Relaxed structures: CaAl2O4

In CaAl2O4, one O atom in 32 (site 2 of 4) was replaced by C or Ge. All runs used one cell of 56 atoms, in which the atoms and the lattice relaxed.

C substituting for O (site 2 of 4) in CaAl2O4 (P21/m), 1 in 32, spin-polarized, relaxed in HSE06:
56
Lattice="4.1787 0 6.9218 -5.5631 7.574 0.0071 -5.5631 -7.574 0.0071" pbc="T T T"
O -7.654 -0.946 0.489
O -4.871 -0.932 0.51
O -2.091 -0.948 0.482
O -7.657 2.84 0.492
O -4.868 2.84 0.519
O -2.085 2.84 0.498
O -4.871 6.612 0.51
C -4.854 -4.734 0.679
Al -4.852 -6.684 0.792
Al -4.852 -2.783 0.792
Al -4.853 0.948 0.776
Al -4.853 4.733 0.776
Al -7.663 -2.825 0.896
Al -2.11 -2.829 0.887
Al -7.673 0.936 0.894
Al -2.1 0.932 0.889
O -6.244 -2.769 2.124
O -3.498 -2.769 2.143
O -0.681 0.876 2.117
O -6.218 0.957 2.097
O -3.527 0.953 2.117
O -6.218 4.724 2.097
O -3.527 4.728 2.117
O -9.061 0.876 2.15
Ca -4.869 2.84 2.945
Ca -4.878 -4.734 3.031
Ca 0.693 -0.961 2.963
Ca -4.87 -0.932 2.97
Ca -2.076 -2.81 3.964
Ca -7.639 0.917 3.971
Ca -2.084 0.936 3.962
Ca -2.084 4.744 3.962
O -3.435 -4.734 4.807
O -6.291 -0.95 4.839
O 2.138 -0.953 4.795
O -3.425 -0.941 4.802
O -0.728 -0.943 4.832
O -3.411 2.84 4.789
O -0.728 2.84 4.841
O -0.723 -4.734 4.871
Al -4.838 -0.952 6.036
Al 0.725 -0.942 6.029
Al -4.792 2.84 6.005
Al -2.14 -4.734 6.119
Al -2.099 -0.94 6.146
Al 0.713 2.84 6.055
Al -2.099 6.62 6.146
Al -2.087 2.84 6.151
O -2.1 -6.643 6.399
O -4.857 -2.845 6.439
O -2.1 -2.825 6.399
O 0.725 -2.825 6.418
O -4.838 0.931 6.425
O -2.077 0.952 6.412
O 0.706 0.952 6.432
O -2.077 4.729 6.412

C substituting for O (site 2 of 4) in CaAl2O4 (P21/m), 1 in 32, spin-polarized, relaxed in PBEsol:
56
Lattice="4.1884 0 6.9103 -5.5726 7.5794 0.0051 -5.5726 -7.5794 0.0051" pbc="T T T"
O -7.668 -0.947 0.493
O -4.878 -0.932 0.514
O -2.096 -0.948 0.488
O -7.67 2.842 0.5
O -4.876 2.842 0.524
O -2.089 2.842 0.506
O -4.878 6.617 0.514
C -4.86 -4.737 0.67
Al -4.86 -6.684 0.793
Al -4.86 -2.79 0.793
Al -4.861 0.95 0.781
Al -4.861 4.735 0.781
Al -7.677 -2.829 0.9
Al -2.113 -2.832 0.893
Al -7.686 0.937 0.899
Al -2.104 0.934 0.895
O -6.252 -2.772 2.132
O -0.679 0.877 2.126
O -6.226 0.957 2.108
O -3.535 0.954 2.129
O -6.226 4.728 2.108
O -3.535 4.731 2.129
O -3.508 -2.772 2.153
O -9.08 0.877 2.159
Ca -4.874 2.842 2.947
Ca -4.883 -4.737 3.02
Ca 0.694 -0.961 2.962
Ca -4.878 -0.934 2.967
Ca -2.087 0.938 3.95
Ca -2.087 4.746 3.95
Ca -2.08 -2.814 3.952
Ca -7.652 0.919 3.957
O -3.434 -4.737 4.782
O -0.724 -4.737 4.838
O -6.302 -0.953 4.812
O 2.147 -0.953 4.77
O -3.426 -0.942 4.775
O -0.729 -0.942 4.807
O -3.414 2.842 4.766
O -0.73 2.842 4.816
Al -4.844 -0.955 6.015
Al 0.728 -0.94 6.01
Al -4.806 2.842 5.992
Al 0.718 2.842 6.032
Al -2.132 -4.737 6.107
Al -2.1 -0.939 6.127
Al -2.09 2.842 6.131
Al -2.1 6.623 6.127
O -2.104 -6.649 6.378
O -4.862 -2.848 6.419
O -2.104 -2.825 6.378
O 0.732 -2.825 6.397
O -4.84 0.93 6.402
O -2.079 0.953 6.393
O 0.711 0.953 6.414
O -2.079 4.731 6.393

C substituting for O (site 2 of 4) in CaAl2O4 (P21/m), 1 in 32, spin-polarized, relaxed in r2SCAN:
56
Lattice="4.1873 0 6.9279 -5.5741 7.5639 0.0069 -5.5741 -7.5639 0.0069" pbc="T T T"
O -7.669 -0.945 0.49
O -4.881 -0.93 0.511
O -2.095 -0.946 0.483
O -7.671 2.836 0.494
O -4.878 2.836 0.52
O -2.089 2.836 0.5
O -4.881 6.603 0.511
C -4.864 -4.727 0.677
Al -4.862 -6.674 0.793
Al -4.862 -2.78 0.793
Al -4.862 0.947 0.779
Al -4.862 4.726 0.779
Al -7.679 -2.822 0.9
Al -2.114 -2.825 0.891
Al -7.688 0.934 0.898
Al -2.105 0.931 0.893
O -6.256 -2.765 2.126
O -3.506 -2.766 2.145
O -0.681 0.874 2.119
O -6.23 0.955 2.101
O -3.534 0.952 2.12
O -6.23 4.718 2.101
O -3.534 4.721 2.12
O -9.08 0.875 2.152
Ca -4.887 -4.727 3.034
Ca 0.693 -0.96 2.97
Ca -4.881 -0.931 2.977
Ca -4.878 2.836 2.955
Ca -2.08 -2.809 3.964
Ca -7.655 0.918 3.971
Ca -2.088 0.936 3.962
Ca -2.088 4.737 3.962
O -3.439 -4.727 4.811
O -6.304 -0.95 4.842
O 2.143 -0.951 4.798
O -3.431 -0.94 4.805
O -0.73 -0.941 4.835
O -3.418 2.836 4.794
O -0.73 2.836 4.844
O -0.725 -4.727 4.87
Al -4.847 -0.952 6.038
Al 0.727 -0.939 6.031
Al -4.806 2.836 6.011
Al -2.139 -4.727 6.128
Al -2.103 -0.938 6.149
Al 0.715 2.836 6.055
Al -2.103 6.611 6.149
Al -2.092 2.836 6.155
O -2.105 -6.634 6.403
O -4.867 -2.842 6.443
O -2.105 -2.82 6.403
O 0.728 -2.82 6.421
O -4.846 0.929 6.428
O -2.081 0.951 6.416
O 0.707 0.951 6.436
O -2.081 4.722 6.416

C substituting for O (site 2 of 4) in CaAl2O4 (P21/m), 1 in 32, spin-polarized, relaxed in r2SCAN+D3(BJ)-ATM:
56
Lattice="4.1788 0 6.9099 -5.5623 7.5437 0.0066 -5.5623 -7.5437 0.0066" pbc="T T T"
O -7.653 -0.942 0.492
O -4.87 -0.927 0.511
O -2.091 -0.944 0.485
O -7.656 2.829 0.497
O -4.867 2.829 0.52
O -2.085 2.829 0.502
O -4.87 6.585 0.511
C -4.853 -4.715 0.675
Al -4.851 -6.657 0.791
Al -4.851 -2.772 0.791
Al -4.852 0.945 0.778
Al -4.852 4.712 0.778
Al -7.663 -2.815 0.899
Al -2.11 -2.818 0.89
Al -7.672 0.932 0.897
Al -2.1 0.929 0.892
O -6.241 -2.759 2.123
O -3.499 -2.759 2.142
O -9.062 0.873 2.148
O -3.527 0.949 2.117
O -0.679 0.873 2.116
O -6.216 0.953 2.098
O -6.216 4.705 2.098
O -3.527 4.709 2.117
Ca -4.868 2.829 2.949
Ca -4.876 -4.715 3.025
Ca 0.692 -0.958 2.964
Ca -4.87 -0.928 2.97
Ca -2.075 -2.802 3.953
Ca -7.638 0.917 3.959
Ca -2.083 0.934 3.951
Ca -2.083 4.724 3.951
O -3.431 -4.715 4.796
O -6.291 -0.948 4.826
O -3.423 -0.937 4.79
O -0.728 -0.938 4.819
O 2.139 -0.949 4.783
O -3.411 2.829 4.779
O -0.729 2.829 4.828
O -0.723 -4.715 4.853
Al -4.837 -0.95 6.02
Al 0.725 -0.936 6.014
Al -4.796 2.829 5.994
Al 0.714 2.829 6.037
Al -2.133 -4.715 6.111
Al -2.099 -0.935 6.132
Al -2.087 2.829 6.137
Al -2.099 6.593 6.132
O -2.1 -6.617 6.385
O -4.856 -2.834 6.423
O -2.1 -2.813 6.385
O 0.726 -2.813 6.401
O -4.836 0.927 6.408
O -2.077 0.948 6.398
O 0.707 0.948 6.416
O -2.077 4.709 6.398
